Relaxed structures: Sc3InGaN5

In Sc3InGaN5, one In atom in 4 was replaced by Ge, Cd or Sn. All runs used one cell of 40 atoms, in which the atoms and the lattice relaxed.

Ge substituting for In in Sc3InGaN5 (R3m), 1 in 4, relaxed in r2SCAN:
40
Lattice="-3.1463 5.4813 -0.0114 6.3201 0.0158 0.0114 -3.1786 1.8352 -12.8474" pbc="T T T"
In -0.008 1.836 -12.762
In -1.563 4.605 -12.769
In -0.009 7.296 -12.769
N 1.48 3.068 -11.61
N -3.477 5.413 -11.621
N -1.658 2.789 -11.395
N -0.222 5.624 -11.329
Ga -3.225 3.694 -10.29
Ga 0.006 3.686 -10.269
Ga -4.749 6.38 -10.281
Ga -1.471 6.346 -10.011
N 0.067 1.793 -9.179
N -1.575 4.555 -9.052
N 1.588 4.579 -9.081
N 3.174 1.85 -9.04
Sc -1.571 2.739 -7.787
Sc 1.605 2.753 -7.755
Sc -3.141 5.463 -7.767
Sc 0.042 5.472 -7.729
N -3.141 3.645 -6.491
N 0.024 3.65 -6.487
N -4.709 6.383 -6.498
N -1.556 6.395 -6.491
Sc 0.011 1.825 -5.182
Sc 3.175 1.835 -5.167
Sc -1.562 4.562 -5.179
Sc 1.605 4.57 -5.173
N -1.565 2.735 -3.879
N -3.123 5.485 -3.853
N 1.595 2.725 -3.841
N 0.007 5.492 -3.846
Sc 1.581 0.919 -2.592
Sc 4.743 0.913 -2.593
Sc 0.021 3.665 -2.604
Sc 3.172 3.665 -2.583
N 1.59 4.578 -1.321
N -0.049 1.86 -1.244
N 3.271 1.902 -1.219
N -1.572 4.445 -1.23
Ge -1.441 2.664 -0.116

Ge substituting for In in Sc3InGaN5 (R3m), 1 in 4, relaxed in PBEsol:
40
Lattice="-3.1343 5.4565 -0.0084 6.2926 0.0139 0.0084 -3.1592 1.824 -12.7781" pbc="T T T"
In 0.002 1.822 -12.702
In -1.551 4.575 -12.71
In -0.001 7.26 -12.71
N 1.484 3.037 -11.537
N -3.444 5.387 -11.546
N -1.641 2.77 -11.328
N -0.201 5.586 -11.272
Ga -3.199 3.67 -10.217
Ga 0.008 3.665 -10.202
Ga -4.726 6.351 -10.21
Ga -1.477 6.322 -9.97
N 0.062 1.787 -9.112
N 3.161 1.84 -8.985
N -1.569 4.533 -8.993
N 1.582 4.556 -9.018
Sc -1.562 2.725 -7.736
Sc 1.598 2.738 -7.709
Sc -3.128 5.438 -7.718
Sc 0.038 5.448 -7.687
N -3.127 3.628 -6.451
N -4.69 6.354 -6.457
N -1.55 6.365 -6.452
N 0.024 3.633 -6.449
Sc 0.013 1.815 -5.154
Sc -1.554 4.541 -5.151
Sc 3.162 1.824 -5.142
Sc 1.597 4.547 -5.148
N -1.557 2.722 -3.863
N 1.589 2.71 -3.826
N -3.108 5.459 -3.835
N 0.007 5.466 -3.829
Sc 1.577 0.912 -2.578
Sc 4.724 0.907 -2.589
Sc 0.022 3.646 -2.597
Sc 3.157 3.647 -2.582
N -0.048 1.851 -1.252
N 1.586 4.554 -1.331
N 3.258 1.889 -1.227
N -1.563 4.424 -1.236
Ge -1.446 2.658 -0.112

Cd substituting for In in Sc3InGaN5 (R3m), 1 in 4, relaxed in r2SCAN:
{"group": "R3m", "cell": {"a": 6.354, "c": 38.664}, "sites": [["Cd", "3a", 0, 0, 0.4989], ["Ga", "3a", 0, 0, 0.0989], ["Ga", "9b", 0.0026, 0.5013, 0.0989], ["In", "9b", 0.0005, 0.5003, 0.4986], ["N", "3a", 0, 0, 0.0013], ["N", "3a", 0, 0, 0.2007], ["N", "3a", 0, 0, 0.4011], ["N", "3a", 0, 0, 0.6006], ["N", "3a", 0, 0, 0.7956], ["N", "9b", 0, 0.5, 0.0012], ["N", "9b", 0.0018, 0.5009, 0.4006], ["N", "9b", 0.0081, 0.504, 0.7941], ["N", "9b", 0.1672, 0.3344, 0.9344], ["N", "9b", 0.1703, 0.3407, 0.5354], ["Sc", "3a", 0, 0, 0.301], ["Sc", "3a", 0, 0, 0.7021], ["Sc", "3a", 0, 0, 0.9008], ["Sc", "9b", 0.0003, 0.5001, 0.3012], ["Sc", "9b", 0.0004, 0.5002, 0.702], ["Sc", "9b", 0.1676, 0.3352, 0.2332]]}

Cd substituting for In in Sc3InGaN5 (R3m), 1 in 4, relaxed in PBEsol:
{"group": "R3m", "cell": {"a": 6.326, "c": 38.452}, "sites": [["Cd", "3a", 0, 0, 0.5007], ["Ga", "3a", 0, 0, 0.9014], ["Ga", "9b", 0.168, 0.336, 0.2346], ["In", "9b", 0.1669, 0.3338, 0.8345], ["N", "3a", 0, 0, 0.2045], ["N", "3a", 0, 0, 0.3993], ["N", "3a", 0, 0, 0.5993], ["N", "3a", 0, 0, 0.7989], ["N", "3a", 0, 0, 0.9988], ["N", "9b", 0.001, 0.5005, 0.3988], ["N", "9b", 0.007, 0.5035, 0.7975], ["N", "9b", 0.1667, 0.3334, 0.3322], ["N", "9b", 0.1675, 0.335, 0.933], ["N", "9b", 0.1703, 0.3407, 0.5393], ["Sc", "3a", 0, 0, 0.099], ["Sc", "3a", 0, 0, 0.2981], ["Sc", "3a", 0, 0, 0.699], ["Sc", "9b", 0.0019, 0.5009, 0.1], ["Sc", "9b", 0.1668, 0.3336, 0.6315], ["Sc", "9b", 0.1668, 0.3336, 0.0322]]}

Sn substituting for In in Sc3InGaN5 (R3m), 1 in 4, relaxed in r2SCAN:
{"group": "R3m", "cell": {"a": 6.34, "c": 38.596}, "sites": [["Ga", "3a", 0, 0, 0.4036], ["Ga", "9b", 0.0005, 0.5002, 0.4018], ["In", "9b", 0.0007, 0.5004, 0.0016], ["N", "3a", 0, 0, 0.0981], ["N", "3a", 0, 0, 0.2995], ["N", "3a", 0, 0, 0.4984], ["N", "3a", 0, 0, 0.7043], ["N", "3a", 0, 0, 0.8995], ["N", "9b", 0.0003, 0.5001, 0.4983], ["N", "9b", 0.0024, 0.5012, 0.0975], ["N", "9b", 0.0113, 0.5056, 0.703], ["N", "9b", 0.1674, 0.3348, 0.2333], ["N", "9b", 0.1706, 0.3412, 0.6338], ["Sc", "3a", 0, 0, 0.1989], ["Sc", "3a", 0, 0, 0.5993], ["Sc", "3a", 0, 0, 0.7987], ["Sc", "9b", 0.0011, 0.5005, 0.7989], ["Sc", "9b", 0.1667, 0.3334, 0.5323], ["Sc", "9b", 0.1674, 0.3348, 0.9324], ["Sn", "3a", 0, 0, 0.0012]]}

Sn substituting for In in Sc3InGaN5 (R3m), 1 in 4, relaxed in PBEsol:
{"group": "R3m", "cell": {"a": 6.313, "c": 38.413}, "sites": [["Ga", "3a", 0, 0, 0.9036], ["Ga", "9b", 0.0007, 0.5004, 0.9021], ["In", "9b", 0.0007, 0.5003, 0.5014], ["N", "3a", 0, 0, 0.2045], ["N", "3a", 0, 0, 0.3994], ["N", "3a", 0, 0, 0.5984], ["N", "3a", 0, 0, 0.799], ["N", "3a", 0, 0, 0.9985], ["N", "9b", 0.0002, 0.5001, 0.9984], ["N", "9b", 0.0022, 0.5011, 0.5979], ["N", "9b", 0.0102, 0.5051, 0.2032], ["N", "9b", 0.1674, 0.3348, 0.7331], ["N", "9b", 0.1704, 0.3409, 0.1333], ["Sc", "3a", 0, 0, 0.0991], ["Sc", "3a", 0, 0, 0.2989], ["Sc", "3a", 0, 0, 0.6989], ["Sc", "9b", 0.0009, 0.5004, 0.299], ["Sc", "9b", 0.1667, 0.3334, 0.0323], ["Sc", "9b", 0.1674, 0.3348, 0.4321], ["Sn", "3a", 0, 0, 0.5011]]}
